Relaxed structures: Sr2SnO4

In Sr2SnO4, one Sn atom in 4 was replaced by Rh or Re. All runs used one cell of 28 atoms, in which the atoms and the lattice relaxed.

Rh substituting for Sn in Sr2SnO4 (Cmce), 1 in 4, spin-polarized, relaxed in HSE06:
28
Lattice="2.842 -6.2191 -0.0057 5.6538 -0.0086 5.7459 -5.6936 0.001 5.7849" pbc="T T T"
Sn 0 0 0
O 1.41 -6.044 1.417
O 2.856 -1.983 2.674
Sr 0.08 -1.829 2.817
Sr 2.866 -4.424 2.944
Sn -2.847 0 2.892
Rh 2.827 -0.004 2.873
O 0.093 -4.2 3.189
O -1.407 -0.301 4.306
O 1.446 -0.197 4.33
O 4.216 -0.132 4.26
O 2.783 -4.208 5.457
Sr 5.643 -4.435 5.622
O -2.833 -4.191 5.573
Sr -0.006 -4.395 5.735
Sr 2.808 -1.831 5.79
Sn -0.02 -0.004 5.765
Sr -2.841 -1.791 5.903
O 5.635 -2.036 5.952
O 0.02 -2.019 6.068
O 1.356 -6.029 7.195
O 4.209 -5.925 7.219
O -1.414 -6.095 7.265
O 2.709 -2.027 8.336
Sr -0.063 -1.803 8.582
Sr 2.722 -4.398 8.708
O -0.054 -4.244 8.851
O 1.392 -0.183 10.108

Rh substituting for Sn in Sr2SnO4 (Cmce), 1 in 4, spin-polarized, relaxed in PBEsol:
28
Lattice="2.8389 -6.1805 0.0016 5.6539 -0.0125 5.782 -5.6673 0.0033 5.7951" pbc="T T T"
Sn 0 0 0
O 1.407 -5.961 1.424
O 2.851 -1.993 2.665
Sr 0.103 -1.818 2.814
Sn -2.834 0.002 2.898
Rh 2.827 -0.006 2.891
Sr 2.871 -4.4 2.96
O 0.111 -4.159 3.246
O -1.383 -0.346 4.313
O 4.226 -0.179 4.298
O 1.473 -0.219 4.35
O 2.785 -4.174 5.455
O -2.808 -4.141 5.547
Sr 5.657 -4.418 5.646
Sr -0.006 -4.364 5.752
Sr 2.832 -1.826 5.827
Sn -0.007 -0.005 5.789
Sr -2.831 -1.771 5.932
O 5.633 -2.049 6.032
O 0.04 -2.016 6.123
O 1.352 -5.971 7.229
O -1.4 -6.011 7.281
O 4.208 -5.844 7.265
O 2.714 -2.031 8.333
Sr -0.046 -1.79 8.619
Sr 2.722 -4.372 8.764
O -0.026 -4.197 8.913
O 1.418 -0.229 10.155

Rh substituting for Sn in Sr2SnO4 (Cmce), 1 in 4, spin-polarized, relaxed in r2SCAN:
28
Lattice="2.8425 -6.2432 -0.0057 5.6616 -0.0055 5.7444 -5.7026 -0.0027 5.7844" pbc="T T T"
Sn 0 0 0
O 1.42 -6.086 1.43
O 2.861 -2.003 2.692
Sr 0.066 -1.835 2.824
Sr 2.871 -4.445 2.938
Sn -2.851 -0.001 2.892
Rh 2.831 -0.003 2.872
O 0.077 -4.213 3.165
O -1.423 -0.278 4.318
O 1.428 -0.187 4.321
O 4.214 -0.12 4.278
O 2.785 -4.218 5.479
Sr 5.65 -4.45 5.628
O -2.848 -4.208 5.593
Sr -0.004 -4.419 5.742
Sr 2.806 -1.833 5.781
Sn -0.02 -0.004 5.764
O 5.65 -2.043 5.93
Sr -2.849 -1.801 5.895
O 0.016 -2.033 6.044
O -1.413 -6.132 7.245
O 1.373 -6.065 7.202
O 4.224 -5.973 7.205
O 2.725 -2.039 8.358
Sr -0.069 -1.807 8.586
Sr 2.735 -4.417 8.699
O -0.059 -4.249 8.831
O 1.381 -0.165 10.093

Rh substituting for Sn in Sr2SnO4 (Cmce), 1 in 4, spin-polarized, relaxed in r2SCAN+rVV10:
28
Lattice="2.8313 -6.2307 -0.0061 5.6407 -0.0045 5.7187 -5.6818 -0.0031 5.7588" pbc="T T T"
Sn 0 0 0
O 1.415 -6.078 1.424
O 2.852 -2.002 2.693
Sr 0.061 -1.831 2.815
Sr 2.86 -4.434 2.92
Sn -2.841 -0.002 2.879
Rh 2.82 -0.002 2.859
O 0.071 -4.2 3.142
O -1.418 -0.27 4.3
O 1.421 -0.18 4.301
O 4.199 -0.106 4.259
O 2.775 -4.205 5.463
Sr 5.627 -4.439 5.606
O -2.834 -4.196 5.578
Sr -0.006 -4.411 5.721
Sn -0.021 -0.004 5.739
Sr 2.796 -1.828 5.75
O 5.624 -2.042 5.894
Sr -2.837 -1.799 5.865
O 0.015 -2.033 6.008
O -1.409 -6.132 7.212
O 1.369 -6.058 7.171
O 4.209 -5.968 7.172
O 2.719 -2.038 8.329
Sr -0.07 -1.804 8.551
Sr 2.729 -4.408 8.656
O -0.062 -4.237 8.779
O 1.376 -0.161 10.048

Re substituting for Sn in Sr2SnO4 (Cmce), 1 in 4, spin-polarized, relaxed in HSE06:
28
Lattice="2.8428 -6.2434 0.0015 5.6804 -0.0038 5.784 -5.6814 0.0005 5.785" pbc="T T T"
Sn 0 0 0
O 1.42 -6.019 1.437
O 2.848 -2.023 2.648
Sr 0.038 -1.844 2.817
Sn -2.841 0 2.893
Re 2.84 -0.002 2.892
Sr 2.867 -4.417 2.964
O 0.024 -4.218 3.199
O -1.405 -0.252 4.33
O 1.452 -0.202 4.335
O 4.245 -0.185 4.32
O -2.82 -4.212 5.523
O 2.824 -4.224 5.498
Sr -0.001 -4.405 5.732
Sr 5.679 -4.423 5.676
Sr 2.843 -1.842 5.839
Sn -0.001 -0.002 5.785
Sr -2.837 -1.824 5.894
O 5.662 -2.035 6.048
O 0.018 -2.023 6.073
O 1.39 -6.045 7.235
O 4.247 -5.995 7.241
O -1.403 -6.062 7.251
O 2.818 -2.029 8.371
Sr -0.025 -1.83 8.606
Sr 2.804 -4.403 8.753
O -0.007 -4.223 8.922
O 1.422 -0.227 10.134

Re substituting for Sn in Sr2SnO4 (Cmce), 1 in 4, spin-polarized, relaxed in PBEsol:
28
Lattice="2.8341 -6.2033 0.0013 5.6631 -0.0036 5.8003 -5.6679 -0.0011 5.8049" pbc="T T T"
Sn 0 0 0
O 1.42 -5.946 1.447
O 2.841 -2.015 2.641
Sr 0.047 -1.834 2.821
Sn -2.834 -0.001 2.902
Re 2.832 -0.002 2.9
Sr 2.864 -4.39 2.975
O 0.033 -4.177 3.247
O -1.405 -0.304 4.346
O 1.45 -0.227 4.342
O 4.219 -0.212 4.336
O -2.817 -4.169 5.514
O 2.801 -4.183 5.48
Sr 0 -4.376 5.748
Sr 5.664 -4.399 5.682
Sn -0.002 -0.002 5.803
Sr -2.835 -1.809 5.925
Sr 2.829 -1.832 5.858
O 0.028 -2.025 6.126
O 5.647 -2.039 6.093
O -1.39 -5.996 7.271
O 1.38 -5.981 7.264
O 4.234 -5.904 7.26
O 2.797 -2.031 8.359
Sr -0.035 -1.818 8.631
Sr 2.783 -4.374 8.785
O -0.012 -4.193 8.966
O 1.409 -0.262 10.16

Re substituting for Sn in Sr2SnO4 (Cmce), 1 in 4, spin-polarized, relaxed in r2SCAN:
28
Lattice="2.8443 -6.2689 0.0019 5.6858 -0.0031 5.7785 -5.6866 -0.0009 5.7792" pbc="T T T"
Sn 0 0 0
O 1.424 -6.064 1.441
O 2.854 -2.034 2.669
Sr 0.034 -1.849 2.822
Sn -2.843 0 2.89
Re 2.843 -0.002 2.889
Sr 2.871 -4.437 2.954
O 0.019 -4.231 3.171
O -1.411 -0.232 4.33
O 1.447 -0.189 4.329
O 4.246 -0.17 4.322
O -2.827 -4.227 5.541
O 2.829 -4.237 5.516
Sr 0 -4.426 5.734
Sr 5.685 -4.442 5.68
Sr 2.843 -1.847 5.825
Sn 0 -0.002 5.779
Sr -2.841 -1.831 5.88
O 0.015 -2.036 6.044
O 5.671 -2.046 6.018
O -1.403 -6.103 7.237
O 1.397 -6.084 7.231
O 4.255 -6.041 7.23
O 2.825 -2.042 8.389
Sr -0.027 -1.836 8.606
Sr 2.81 -4.424 8.737
O -0.011 -4.239 8.89
O 1.419 -0.209 10.119

Re substituting for Sn in Sr2SnO4 (Cmce), 1 in 4, spin-polarized, relaxed in r2SCAN+rVV10:
28
Lattice="2.8347 -6.2573 0.002 5.6651 -0.0039 5.7543 -5.6659 -0.0004 5.755" pbc="T T T"
Sn 0 0 0
O 1.415 -6.061 1.431
O 2.842 -2.033 2.669
Sr 0.034 -1.846 2.814
Sr 2.859 -4.428 2.938
Sn -2.833 0 2.878
Re 2.833 -0.002 2.877
O 0.022 -4.22 3.149
O -1.403 -0.225 4.308
O 1.444 -0.182 4.315
O 4.236 -0.165 4.301
O -2.817 -4.215 5.528
O 2.82 -4.225 5.502
Sr 0 -4.418 5.715
Sr 5.663 -4.433 5.661
Sr 2.834 -1.843 5.796
Sn 0 -0.002 5.755
Sr -2.829 -1.828 5.851
O 0.014 -2.036 6.01
O 5.651 -2.047 5.984
O -1.402 -6.097 7.211
O 1.39 -6.079 7.197
O 4.237 -6.037 7.203
O 2.812 -2.042 8.363
Sr -0.025 -1.833 8.573
Sr 2.8 -4.416 8.697
O -0.008 -4.229 8.842
O 1.418 -0.201 10.08
